Relaxed structures from a DFT study of interstitial Co in Ta3N5 (Cmcm)

They can include metastable forms and reference structures, such as a clean host or a free molecule. Learned potentials proposed many of the starting structures, and made any amorphous part.

A periodic cell (CoN50Ta30, charge +3), relaxed in r2SCAN:
81
Lattice="0 -10.2616 0 0 0 10.2984 -9.6807 -5.1308 0" pbc="T T T"
Co -5.807 -10.259 0.004
Ta -9.647 -6.486 0.631
Ta -1.96 -6.489 0.636
Ta -7.807 -11.731 0.729
Ta -3.798 -11.732 0.718
N -7.736 -7.154 0.715
N -3.882 -7.151 0.711
Ta -5.803 -6.481 0.668
N -5.807 -12.135 0.753
N -0.043 -7.074 0.781
N -1.889 -1.945 0.785
N -9.653 -14.905 1.222
N -7.424 -9.807 1.171
N -4.19 -9.809 1.171
N -5.806 -4.611 1.213
N -1.972 -4.643 1.223
N -7.756 -12.716 2.574
Ta -7.72 -8.279 2.577
Ta -3.91 -8.283 2.57
Ta -0.054 -8.273 2.598
N -9.645 -7.604 2.574
N -1.976 -7.613 2.566
N -5.81 -7.517 2.567
Ta -5.813 -3.131 2.62
Ta -1.897 -3.14 2.602
N -3.862 -2.45 2.574
N -9.674 -14.915 3.934
N -7.777 -9.792 3.916
N -3.831 -9.791 3.917
N -1.931 -4.654 3.935
N -5.801 -4.645 3.929
N -5.811 -12.225 4.388
N -7.735 -7.121 4.377
N -3.882 -7.121 4.38
N -0.012 -7.105 4.378
N -1.929 -1.976 4.382
Ta -9.67 -6.508 4.532
Ta -5.805 -6.507 4.535
Ta -1.946 -6.505 4.537
Ta -7.76 -11.639 4.555
Ta -3.859 -11.638 4.553
Ta -7.756 -8.885 5.749
Ta -3.856 -8.884 5.748
Ta -9.67 -14.017 5.766
Ta -5.81 -3.752 5.768
Ta -1.944 -3.752 5.771
N -7.734 -13.4 5.925
N -5.805 -8.296 5.916
N -1.924 -8.286 5.928
N -0.005 -3.153 5.924
N -3.88 -3.138 5.927
N -7.778 -10.73 6.388
N -3.844 -10.729 6.388
N -5.814 -5.614 6.375
N -1.942 -5.607 6.37
N -0.003 -0.475 6.37
N -5.805 -13.002 7.737
N -9.639 -12.907 7.739
Ta -7.705 -12.238 7.732
Ta -3.895 -12.242 7.725
N -7.752 -7.809 7.731
N -3.86 -7.804 7.731
Ta -5.802 -7.126 7.682
Ta -1.879 -7.116 7.706
N -1.97 -2.654 7.731
Ta -0.039 -1.988 7.701
N -7.428 -10.711 9.136
N -4.184 -10.712 9.136
N -9.643 -5.615 9.081
N -5.809 -5.647 9.091
N -1.961 -5.615 9.082
N -1.891 -8.313 9.525
N -0.046 -3.182 9.521
N -7.733 -13.369 9.593
Ta -7.817 -8.787 9.582
Ta -3.808 -8.788 9.573
N -5.808 -8.382 9.557
Ta -5.813 -3.78 9.638
N -3.88 -3.105 9.589
Ta -9.655 -14.032 9.668
Ta -1.968 -3.773 9.673

A periodic cell (CoN50Ta30, charge +3, atomic moments summing to 1.9 μB), relaxed in r2SCAN:
81
Lattice="0 -10.2616 0 0 0 10.2984 -9.6807 -5.1308 0" pbc="T T T"
Co -5.807 -10.26 0.005
Ta -9.649 -6.475 0.635
Ta -1.966 -6.495 0.636
N -5.814 -12.141 0.747
Ta -3.778 -11.745 0.666
N -3.883 -7.164 0.716
N -7.733 -7.145 0.709
Ta -5.795 -6.483 0.668
Ta -7.836 -11.714 0.773
N -0.054 -7.092 0.777
N -1.88 -1.949 0.789
N -9.645 -14.901 1.228
N -7.715 -9.791 1.206
N -4.268 -9.817 1.15
N -5.792 -4.615 1.214
N -1.97 -4.646 1.22
N -7.755 -12.703 2.58
Ta -7.752 -8.275 2.585
Ta -3.923 -8.282 2.569
Ta -0.06 -8.274 2.607
N -9.654 -7.575 2.578
N -1.977 -7.621 2.566
N -5.827 -7.521 2.566
Ta -5.804 -3.135 2.616
Ta -1.902 -3.138 2.601
N -3.863 -2.456 2.561
N -9.671 -14.909 3.942
N -7.729 -9.784 3.942
N -3.82 -9.796 3.893
N -1.92 -4.66 3.926
N -5.8 -4.646 3.928
N -5.812 -12.227 4.387
N -7.744 -7.112 4.399
N -3.887 -7.125 4.365
N -0.008 -7.097 4.381
N -1.93 -1.98 4.379
Ta -3.864 -11.644 4.54
Ta -9.674 -6.504 4.542
Ta -5.815 -6.506 4.534
Ta -1.946 -6.508 4.53
Ta -7.753 -11.632 4.57
Ta -3.862 -8.889 5.734
Ta -9.67 -14.012 5.774
Ta -7.751 -8.877 5.764
Ta -5.8 -3.752 5.77
Ta -1.941 -3.755 5.762
N -7.728 -13.395 5.939
N -5.803 -8.293 5.917
N -1.927 -8.292 5.924
N -3.871 -3.147 5.905
N -0.004 -3.148 5.926
N -7.794 -10.725 6.412
N -3.887 -10.736 6.362
N -5.816 -5.612 6.376
N -1.945 -5.611 6.362
N -0.014 -0.468 6.378
N -5.788 -12.999 7.738
N -9.638 -12.899 7.739
Ta -7.691 -12.238 7.736
Ta -3.863 -12.246 7.718
N -7.751 -7.803 7.744
N -3.861 -7.818 7.725
Ta -5.811 -7.123 7.689
Ta -1.874 -7.116 7.698
N -1.961 -2.684 7.726
Ta -0.033 -1.99 7.703
N -3.898 -10.73 9.098
N -9.646 -5.613 9.084
N -5.823 -5.644 9.09
N -1.97 -5.619 9.077
N -7.347 -10.704 9.155
Ta -3.779 -8.806 9.531
N -1.88 -8.297 9.527
N -0.054 -3.179 9.516
N -7.732 -13.356 9.588
Ta -7.836 -8.776 9.636
N -5.8 -8.379 9.558
Ta -5.82 -3.776 9.637
N -3.882 -3.113 9.595
Ta -9.648 -14.025 9.668
Ta -1.965 -3.784 9.669

A periodic cell (CoN50Ta30, charge +1, atomic moments summing to 1.9 μB), relaxed in r2SCAN:
81
Lattice="0 -10.2616 0 0 0 10.2984 -9.6807 -5.1308 0" pbc="T T T"
Ta -7.768 -11.66 0.59
Ta -3.841 -11.661 0.587
Ta -9.68 -6.486 0.608
Ta -5.806 -6.499 0.611
Ta -1.934 -6.491 0.612
N -5.809 -12.214 0.737
N 0 -7.102 0.744
N -1.938 -1.976 0.746
N -7.764 -7.091 0.751
N -3.861 -7.084 0.752
N -7.799 -9.791 1.233
N -3.833 -9.792 1.228
N -0.007 -9.768 1.212
Co -5.813 -9.426 1.167
N -5.813 -4.644 1.206
N -1.941 -4.639 1.212
N -5.815 -7.713 2.498
N -7.743 -12.688 2.559
Ta -7.806 -8.216 2.591
Ta -3.834 -8.216 2.588
Ta -0.003 -8.242 2.565
N -1.909 -7.533 2.566
Ta -5.821 -3.122 2.563
Ta -1.955 -3.112 2.567
N -3.882 -2.425 2.561
N -0.038 -2.397 2.573
N -7.762 -9.771 3.922
N -3.848 -9.771 3.92
N -0.007 -9.768 3.916
N -5.81 -4.657 3.91
N -1.922 -4.638 3.916
N -5.813 -12.245 4.381
N -7.744 -7.081 4.363
N -3.88 -7.08 4.359
N -0.001 -7.095 4.384
N -1.944 -1.965 4.387
Ta -7.751 -11.63 4.518
Ta -3.87 -11.63 4.515
Ta -1.927 -6.482 4.526
Ta -0.013 -1.352 4.523
Ta -5.811 -6.487 4.568
Ta -5.811 -3.737 5.749
Ta -7.745 -8.892 5.753
Ta -3.873 -8.894 5.752
Ta -0.007 -8.882 5.758
Ta -1.933 -3.75 5.758
N -7.745 -13.417 5.897
N -9.672 -8.28 5.904
N -5.807 -8.283 5.91
N -1.943 -8.28 5.905
N -3.872 -3.156 5.894
N -7.732 -10.738 6.359
N -3.896 -10.738 6.358
N -5.809 -5.623 6.367
N -1.938 -5.602 6.365
N -0.011 -0.471 6.366
N -5.806 -12.97 7.703
N -9.676 -12.948 7.708
Ta -7.735 -12.272 7.701
Ta -3.859 -12.274 7.699
N -7.738 -7.827 7.738
N -3.876 -7.827 7.737
Ta -5.8 -7.137 7.726
Ta -1.915 -7.133 7.711
N -1.936 -2.686 7.705
Ta -0.002 -2.003 7.708
N -3.838 -10.745 9.05
N -7.77 -10.745 9.053
N -5.81 -5.621 9.068
N -1.928 -5.608 9.06
N -0.002 -0.476 9.061
N -7.743 -13.415 9.524
N -1.919 -8.28 9.525
N -3.874 -3.153 9.522
N -0.021 -3.15 9.521
Ta -7.794 -8.887 9.624
Ta -3.835 -8.89 9.621
N -5.809 -8.354 9.6
Ta -0.003 -8.891 9.663
Ta -5.814 -3.753 9.656
Ta -1.944 -3.764 9.665

A periodic cell (CoN50Ta30, charge -1), relaxed in r2SCAN:
81
Lattice="0 -10.2616 0 0 0 10.2984 -9.6807 -5.1308 0" pbc="T T T"
Ta -7.696 -11.603 0.62
Ta -3.92 -11.606 0.615
Ta -5.811 -6.527 0.588
Ta -1.916 -6.472 0.611
Ta -0.03 -1.333 0.612
N -5.809 -12.316 0.732
N -7.793 -7.048 0.745
N -9.649 -12.194 0.759
N -3.847 -7.032 0.755
N -1.98 -1.945 0.758
Co -5.817 -9.192 1.084
N -3.856 -9.763 1.247
N -0.022 -9.742 1.228
N -5.835 -4.667 1.236
N -1.923 -4.617 1.226
N -7.777 -9.765 1.253
N -5.823 -7.71 2.5
N -7.732 -12.668 2.579
Ta -7.783 -8.214 2.579
Ta -3.871 -8.217 2.583
Ta -0.004 -8.203 2.561
N -1.912 -7.512 2.573
Ta -5.827 -3.133 2.571
Ta -1.964 -3.076 2.56
N -3.903 -2.4 2.577
N -0.05 -2.369 2.578
N -9.68 -14.88 3.92
N -7.785 -9.762 3.935
N -3.836 -9.761 3.934
N -5.811 -4.662 3.923
N -1.949 -4.622 3.918
N -5.819 -12.241 4.404
N -7.756 -7.073 4.386
N -3.883 -7.069 4.385
N 0.001 -7.073 4.392
N -1.955 -1.946 4.393
Ta -7.747 -11.614 4.538
Ta -3.883 -11.616 4.532
Ta -1.937 -6.473 4.52
Ta -0.016 -1.34 4.519
Ta -5.818 -6.486 4.576
Ta -7.753 -8.882 5.759
Ta -3.875 -8.883 5.761
Ta -0.011 -8.872 5.762
Ta -5.814 -3.739 5.772
Ta -1.937 -3.741 5.761
N -7.749 -13.413 5.908
N -5.811 -8.295 5.924
N -1.94 -8.267 5.909
N -3.875 -3.151 5.902
N -0.002 -3.137 5.909
N -7.721 -10.729 6.379
N -3.909 -10.73 6.374
N -5.822 -5.627 6.374
N -1.925 -5.59 6.37
N -0.024 -0.457 6.371
N -5.805 -12.979 7.7
N -9.675 -12.938 7.714
Ta -7.729 -12.272 7.726
Ta -3.868 -12.271 7.726
N -7.757 -7.809 7.732
N -3.86 -7.808 7.732
Ta -1.915 -7.12 7.727
N -1.942 -2.681 7.711
Ta -0.008 -1.99 7.725
Ta -5.799 -7.15 7.759
N -5.793 -5.621 9.046
N -7.786 -10.74 9.059
N -3.842 -10.733 9.05
N -1.921 -5.583 9.063
N -0.031 -0.448 9.065
N -7.736 -13.421 9.523
N -1.911 -8.251 9.547
N -3.884 -3.153 9.523
N -0.034 -3.117 9.541
Ta -7.78 -8.879 9.638
Ta -3.853 -8.88 9.643
N -5.812 -8.365 9.589
Ta -9.677 -13.99 9.685
Ta -5.817 -3.771 9.696
Ta -1.95 -3.733 9.685

A periodic cell (CoN50Ta30, atomic moments summing to 1 μB), relaxed in r2SCAN:
81
Lattice="0 -10.2616 0 0 0 10.2984 -9.6807 -5.1308 0" pbc="T T T"
Ta -7.705 -11.636 0.595
Ta -3.903 -11.635 0.587
Ta -5.808 -6.521 0.596
Ta -1.915 -6.484 0.613
Ta -0.019 -1.349 0.609
N -5.808 -12.32 0.734
N -9.655 -12.216 0.742
N -7.775 -7.079 0.742
N -3.852 -7.069 0.743
N -1.964 -1.96 0.746
Co -5.807 -9.33 1.133
N -7.767 -9.782 1.237
N -3.856 -9.778 1.231
N -0.01 -9.76 1.216
N -5.812 -4.679 1.226
N -1.932 -4.631 1.217
N -5.815 -7.721 2.5
Ta -9.674 -13.356 2.556
N -7.73 -12.683 2.567
Ta -7.792 -8.21 2.575
Ta -3.844 -8.211 2.575
N -1.899 -7.522 2.56
Ta -5.818 -3.145 2.56
Ta -1.961 -3.094 2.558
N -3.892 -2.42 2.569
N -0.046 -2.382 2.57
N -7.767 -9.769 3.918
N -3.847 -9.768 3.917
N 0.001 -9.765 3.914
N -5.812 -4.673 3.92
N -1.934 -4.635 3.913
N -5.813 -12.253 4.389
N -9.676 -12.22 4.384
N -7.748 -7.084 4.374
N -3.876 -7.081 4.369
N -1.949 -1.959 4.388
Ta -7.743 -11.627 4.519
Ta -3.877 -11.627 4.515
Ta -1.927 -6.481 4.52
Ta -0.012 -1.352 4.517
Ta -5.811 -6.497 4.575
Ta -7.749 -8.896 5.75
Ta -3.871 -8.897 5.75
Ta -0.007 -8.882 5.755
Ta -1.933 -3.75 5.756
Ta -5.811 -3.743 5.757
N -7.746 -13.421 5.898
N -9.675 -8.281 5.904
N -5.808 -8.3 5.91
N -1.941 -8.281 5.905
N -3.872 -3.16 5.895
N -7.724 -10.741 6.363
N -3.9 -10.741 6.36
N -5.808 -5.63 6.37
N -1.928 -5.602 6.363
N -0.017 -0.47 6.364
N -9.677 -12.951 7.708
N -5.806 -12.988 7.699
Ta -7.732 -12.278 7.711
Ta -3.865 -12.28 7.708
N -7.746 -7.829 7.735
N -3.87 -7.825 7.735
Ta -5.802 -7.15 7.731
Ta -1.914 -7.131 7.716
N -1.938 -2.691 7.703
Ta -0.005 -2.002 7.714
N -7.787 -10.747 9.048
N -3.836 -10.744 9.042
N -5.814 -5.639 9.053
N -1.923 -5.601 9.059
N -0.013 -0.469 9.06
N -7.734 -13.428 9.518
N -1.912 -8.272 9.533
N -3.882 -3.164 9.514
N -0.028 -3.143 9.527
Ta -7.79 -8.891 9.632
Ta -3.839 -8.889 9.629
N -5.809 -8.368 9.595
Ta -9.674 -14.011 9.67
Ta -5.814 -3.781 9.676
Ta -1.953 -3.754 9.674

A periodic cell (CoN50Ta30, charge +2, atomic moments summing to 1 μB), relaxed in r2SCAN:
81
Lattice="0 -10.2616 0 0 0 10.2984 -9.6807 -5.1308 0" pbc="T T T"
Ta -7.794 -11.651 0.583
Ta -3.818 -11.653 0.579
Ta -9.672 -6.48 0.609
Ta -5.808 -6.492 0.641
Ta -1.942 -6.482 0.61
N -0.024 -7.101 0.749
N -7.752 -7.08 0.766
N -3.874 -7.072 0.764
N -1.915 -1.974 0.752
N -5.807 -11.824 0.874
N -5.806 -4.562 1.136
N -7.778 -9.769 1.218
Co -5.813 -9.756 1.224
N -3.848 -9.769 1.215
N -0.008 -9.764 1.212
N -1.94 -4.634 1.212
N -5.815 -7.836 2.432
N -7.747 -12.705 2.549
Ta -7.813 -8.216 2.587
Ta -3.826 -8.22 2.582
Ta -0.01 -8.248 2.566
N -1.914 -7.535 2.571
Ta -5.821 -3.126 2.604
Ta -1.95 -3.117 2.567
N -3.879 -2.437 2.554
N -0.034 -2.399 2.578
N -7.771 -9.779 3.912
N -3.839 -9.78 3.912
N -0.011 -9.772 3.92
N -5.815 -4.663 3.901
N -1.921 -4.642 3.92
N -7.729 -7.083 4.348
N -3.896 -7.082 4.345
N -5.814 -12.256 4.388
N -0.005 -7.097 4.386
N -1.941 -1.967 4.389
Ta -7.764 -11.637 4.51
Ta -3.859 -11.639 4.507
Ta -1.933 -6.485 4.523
Ta -0.01 -1.355 4.522
Ta -5.81 -6.489 4.601
Ta -7.754 -8.905 5.741
Ta -3.863 -8.906 5.738
Ta -5.811 -3.723 5.748
Ta -0.007 -8.886 5.76
Ta -1.93 -3.754 5.761
N -7.747 -13.418 5.899
N -9.669 -8.281 5.906
N -5.807 -8.291 5.905
N -1.946 -8.283 5.91
N -3.869 -3.157 5.896
N -7.736 -10.742 6.352
N -3.893 -10.742 6.352
N -5.805 -5.623 6.373
N -1.943 -5.607 6.365
N -0.007 -0.475 6.366
N -5.806 -12.969 7.689
N -9.671 -12.948 7.72
Ta -7.743 -12.26 7.701
Ta -3.855 -12.261 7.697
N -7.736 -7.834 7.736
N -3.877 -7.833 7.737
Ta -5.8 -7.17 7.698
Ta -1.915 -7.13 7.712
N -1.94 -2.687 7.716
Ta -0.004 -1.999 7.712
N -7.808 -10.728 9.04
N -3.801 -10.728 9.038
N -5.817 -5.654 9.054
N -9.656 -5.601 9.061
N -1.954 -5.601 9.06
N -1.917 -8.28 9.532
N -0.021 -3.149 9.529
N -7.711 -13.386 9.559
Ta -7.796 -8.875 9.602
Ta -3.83 -8.877 9.599
N -5.808 -8.351 9.642
Ta -5.814 -3.821 9.557
N -3.905 -3.124 9.554
Ta -9.676 -14.014 9.669
Ta -1.952 -3.755 9.671

A periodic cell (CoN50Ta30, charge +2, atomic moments summing to 2.8 μB), relaxed in r2SCAN:
81
Lattice="0 -10.2616 0 0 0 10.2984 -9.6807 -5.1308 0" pbc="T T T"
Ta -7.765 -11.687 0.583
Ta -3.843 -11.687 0.577
Ta -9.677 -6.483 0.615
Ta -5.805 -6.494 0.621
Ta -1.933 -6.485 0.621
N -5.807 -12.228 0.735
N -7.763 -7.105 0.748
N -3.86 -7.095 0.75
N 0 -7.096 0.75
N -1.937 -1.973 0.751
N -9.679 -14.897 1.214
N -7.692 -9.788 1.223
N -3.932 -9.788 1.22
Co -5.813 -9.435 1.178
N -5.814 -4.643 1.209
N -1.949 -4.636 1.214
N -5.814 -7.729 2.488
Ta -9.679 -13.37 2.568
N -7.738 -12.677 2.559
Ta -7.816 -8.203 2.594
Ta -3.821 -8.203 2.593
N -1.905 -7.531 2.567
Ta -5.818 -3.127 2.571
Ta -1.958 -3.108 2.57
N -3.886 -2.415 2.563
N -0.041 -2.395 2.574
N -7.779 -9.771 3.91
N -3.831 -9.77 3.909
N -0.007 -9.767 3.918
N -5.811 -4.66 3.918
N -1.921 -4.638 3.918
N -5.814 -12.251 4.386
N -7.74 -7.08 4.356
N -3.884 -7.079 4.355
N 0 -7.095 4.385
N -1.945 -1.964 4.388
Ta -7.752 -11.631 4.516
Ta -3.87 -11.632 4.513
Ta -1.926 -6.48 4.527
Ta -0.015 -1.349 4.523
Ta -5.81 -6.483 4.584
Ta -7.742 -8.897 5.737
Ta -3.875 -8.898 5.737
Ta -0.011 -8.878 5.756
Ta -5.811 -3.729 5.754
Ta -1.928 -3.747 5.757
N -7.749 -13.415 5.899
N -9.664 -8.276 5.909
N -5.808 -8.285 5.911
N -1.951 -8.278 5.912
N -3.868 -3.154 5.896
N -7.717 -10.736 6.357
N -3.916 -10.736 6.356
N -5.807 -5.621 6.377
N -1.935 -5.6 6.365
N -0.015 -0.468 6.366
N -5.808 -12.969 7.706
N -9.677 -12.943 7.711
Ta -7.739 -12.266 7.693
Ta -3.862 -12.268 7.689
Ta -5.801 -7.132 7.723
Ta -1.903 -7.121 7.706
N -1.937 -2.682 7.708
Ta -0.021 -1.991 7.701
N -7.732 -7.835 7.753
N -3.882 -7.831 7.753
N -7.821 -10.743 9.057
N -3.786 -10.743 9.054
N -9.668 -5.609 9.064
N -5.813 -5.636 9.071
N -1.939 -5.61 9.064
N -7.736 -13.405 9.527
N -1.903 -8.284 9.531
N -0.037 -3.154 9.526
N -3.884 -3.146 9.522
Ta -7.841 -8.876 9.565
Ta -3.788 -8.88 9.566
Ta -9.669 -14.026 9.664
N -5.807 -8.385 9.65
Ta -5.816 -3.766 9.653
Ta -1.96 -3.767 9.666

A periodic cell (CoN50Ta30, charge +4, atomic moments summing to 0.8 μB), relaxed in r2SCAN:
81
Lattice="0 -10.2616 0 0 0 10.2984 -9.6807 -5.1308 0" pbc="T T T"
Co -5.807 -10.26 0.004
Ta -9.646 -6.484 0.636
Ta -1.963 -6.487 0.641
N -5.808 -12.137 0.746
Ta -3.789 -11.745 0.733
N -7.734 -7.18 0.708
N -3.886 -7.181 0.704
Ta -5.802 -6.484 0.666
Ta -7.818 -11.737 0.758
N -0.048 -7.066 0.782
N -1.884 -1.94 0.784
N -9.644 -14.903 1.22
N -7.399 -9.809 1.163
N -4.243 -9.81 1.159
N -5.804 -4.613 1.212
N -1.987 -4.643 1.221
N -7.755 -12.716 2.574
Ta -7.717 -8.276 2.593
Ta -3.914 -8.278 2.585
Ta -0.062 -8.279 2.604
N -9.643 -7.604 2.571
N -1.979 -7.616 2.564
N -5.812 -7.508 2.568
Ta -5.81 -3.14 2.625
Ta -1.887 -3.143 2.606
N -3.864 -2.446 2.571
N -9.676 -14.915 3.936
N -7.771 -9.794 3.916
N -3.837 -9.793 3.909
N -1.921 -4.654 3.933
N -5.797 -4.647 3.93
N -5.811 -12.227 4.389
N -7.737 -7.123 4.378
N -3.881 -7.122 4.376
N -0.009 -7.105 4.377
N -1.931 -1.977 4.378
Ta -9.675 -6.507 4.535
Ta -5.806 -6.507 4.535
Ta -1.942 -6.504 4.537
Ta -7.758 -11.639 4.56
Ta -3.862 -11.641 4.552
Ta -3.857 -8.881 5.744
Ta -9.674 -14.017 5.767
Ta -7.753 -8.88 5.752
Ta -5.809 -3.751 5.769
Ta -1.94 -3.752 5.769
N -7.734 -13.399 5.928
N -5.804 -8.293 5.916
N -1.925 -8.284 5.928
N -0.003 -3.151 5.926
N -3.878 -3.136 5.927
N -7.777 -10.727 6.395
N -3.844 -10.726 6.388
N -5.818 -5.612 6.375
N -1.94 -5.605 6.368
N -0.013 -0.474 6.371
N -5.803 -13.012 7.736
N -9.636 -12.904 7.74
Ta -7.701 -12.243 7.719
Ta -3.898 -12.244 7.711
N -7.751 -7.813 7.734
N -3.86 -7.804 7.731
Ta -5.805 -7.118 7.679
Ta -1.872 -7.111 7.7
N -1.972 -2.655 7.733
Ta -0.048 -1.984 7.697
N -7.372 -10.711 9.146
N -4.213 -10.712 9.142
N -9.629 -5.615 9.083
N -5.812 -5.646 9.093
N -1.972 -5.618 9.084
Ta -3.796 -8.784 9.546
N -1.886 -8.323 9.523
N -0.051 -3.188 9.521
N -7.729 -13.34 9.6
Ta -7.826 -8.776 9.571
N -5.807 -8.384 9.559
Ta -5.813 -3.775 9.639
N -3.882 -3.079 9.596
Ta -9.652 -14.033 9.663
Ta -1.97 -3.775 9.668

A periodic cell (CoN50Ta30, charge +4, atomic moments summing to 2.7 μB), relaxed in r2SCAN:
81
Lattice="0 -10.2616 0 0 0 10.2984 -9.6807 -5.1308 0" pbc="T T T"
Co -5.807 -10.26 0.005
Ta -9.647 -6.481 0.638
Ta -5.801 -6.497 0.641
Ta -1.964 -6.488 0.641
Ta -3.786 -11.759 0.738
N -7.736 -7.186 0.705
N -3.882 -7.189 0.705
N -5.809 -12.22 0.782
Ta -7.82 -11.748 0.768
N -0.048 -7.069 0.78
N -1.884 -1.94 0.786
N -9.642 -14.902 1.222
N -7.427 -9.808 1.166
N -4.248 -9.815 1.155
N -5.8 -4.645 1.225
N -1.984 -4.644 1.22
N -7.761 -12.711 2.583
Ta -7.716 -8.274 2.596
Ta -3.919 -8.272 2.59
Ta -0.065 -8.279 2.608
N -9.643 -7.6 2.571
N -1.978 -7.616 2.564
N -5.814 -7.508 2.565
Ta -5.81 -3.148 2.605
Ta -1.884 -3.145 2.609
N -3.859 -2.45 2.577
N -9.677 -14.915 3.937
N -7.763 -9.793 3.917
N -3.84 -9.793 3.903
N -1.918 -4.655 3.933
N -5.801 -4.649 3.932
N -5.81 -12.228 4.383
N -7.74 -7.124 4.384
N -3.88 -7.124 4.376
N -0.008 -7.104 4.379
N -1.931 -1.978 4.378
Ta -9.676 -6.508 4.537
Ta -5.809 -6.501 4.538
Ta -1.94 -6.506 4.537
Ta -7.751 -11.641 4.561
Ta -3.867 -11.643 4.55
Ta -3.864 -8.879 5.743
Ta -9.675 -14.014 5.767
Ta -7.748 -8.877 5.754
Ta -5.806 -3.757 5.766
Ta -1.939 -3.751 5.768
N -7.735 -13.396 5.929
N -5.805 -8.292 5.922
N -1.926 -8.285 5.925
N -3.875 -3.134 5.921
N -0.003 -3.15 5.926
N -7.775 -10.727 6.401
N -3.852 -10.727 6.388
N -5.815 -5.609 6.372
N -1.938 -5.605 6.367
N -0.017 -0.472 6.371
N -5.801 -13.012 7.74
N -9.637 -12.904 7.74
Ta -7.696 -12.248 7.714
Ta -3.899 -12.247 7.709
N -7.757 -7.808 7.728
N -3.854 -7.808 7.722
Ta -5.805 -7.111 7.699
Ta -1.87 -7.11 7.696
N -1.972 -2.659 7.733
Ta -0.051 -1.982 7.695
N -4.184 -10.713 9.139
N -9.632 -5.615 9.084
N -5.816 -5.614 9.079
N -1.974 -5.618 9.082
N -7.368 -10.706 9.151
Ta -3.794 -8.773 9.535
N -5.805 -8.302 9.521
N -1.886 -8.321 9.524
N -0.05 -3.189 9.518
N -7.733 -13.332 9.599
Ta -7.828 -8.762 9.565
N -3.878 -3.074 9.599
Ta -9.651 -14.032 9.663
Ta -5.814 -3.762 9.663
Ta -1.968 -3.778 9.666

A periodic cell (CoN50Ta30, charge +3), relaxed in r2SCAN:
81
Lattice="0 -10.2616 0 0 0 10.2984 -9.6807 -5.1308 0" pbc="T T T"
Ta -0.08 -1.434 0.454
Ta -7.731 -11.673 0.624
Ta -3.881 -11.628 0.592
Ta -5.775 -6.483 0.619
Ta -1.935 -6.507 0.633
N -9.676 -12.297 0.75
N -5.805 -12.238 0.753
N -3.86 -7.101 0.761
N -1.955 -1.965 0.757
N -7.776 -6.904 0.991
N -7.751 -9.786 1.169
N -3.855 -9.788 1.214
N -5.803 -4.643 1.231
N -1.9 -4.644 1.216
N -9.516 -14.97 1.284
Ta -9.67 -13.337 2.573
N -7.734 -12.642 2.571
Ta -7.638 -8.346 2.57
Ta -3.845 -8.281 2.571
N -5.77 -7.659 2.571
N -9.642 -7.469 2.572
N -1.92 -7.544 2.571
Co -8.556 -5.847 2.571
Ta -5.779 -3.104 2.57
Ta -1.94 -3.093 2.57
N -3.855 -2.472 2.57
N -9.503 -14.968 3.861
N -3.845 -9.788 3.929
N -5.801 -4.642 3.911
N -1.9 -4.644 3.928
N -7.763 -9.784 3.976
N -7.777 -6.907 4.153
N -9.677 -12.295 4.392
N -5.804 -12.238 4.385
N -3.863 -7.102 4.378
N -1.955 -1.967 4.382
Ta -7.733 -11.671 4.52
Ta -3.881 -11.628 4.549
Ta -5.778 -6.482 4.525
Ta -1.938 -6.507 4.513
Ta -0.08 -1.433 4.687
Ta -9.676 -14.002 5.79
Ta -7.732 -8.976 5.816
Ta -3.886 -8.892 5.759
Ta -5.79 -3.762 5.768
Ta -1.948 -3.804 5.776
N -7.73 -13.411 5.902
N -9.652 -8.275 5.89
N -5.843 -8.269 5.87
N -1.936 -8.306 5.899
N -3.858 -3.177 5.91
N -7.726 -10.771 6.401
N -3.9 -10.747 6.372
N -5.816 -5.618 6.361
N -1.918 -5.637 6.378
N -0.077 -0.463 6.407
N -9.674 -13.056 7.719
N -5.788 -12.978 7.72
Ta -7.704 -12.331 7.719
Ta -3.845 -12.281 7.721
N -7.748 -7.836 7.721
N -3.892 -7.84 7.721
Ta -9.675 -7.155 7.723
Ta -1.958 -7.181 7.721
Ta -5.824 -7.139 7.721
N -1.915 -2.718 7.722
N -7.747 -10.773 9.037
N -0.062 -0.462 9.035
N -3.89 -10.746 9.066
N -5.811 -5.619 9.08
N -1.92 -5.638 9.062
N -7.731 -13.412 9.539
N -1.936 -8.306 9.545
N -3.859 -3.176 9.533
Ta -7.736 -8.979 9.624
N -9.653 -8.276 9.554
N -5.846 -8.272 9.575
Ta -9.677 -13.999 9.655
Ta -3.888 -8.89 9.68
Ta -5.793 -3.763 9.671
Ta -1.952 -3.805 9.662
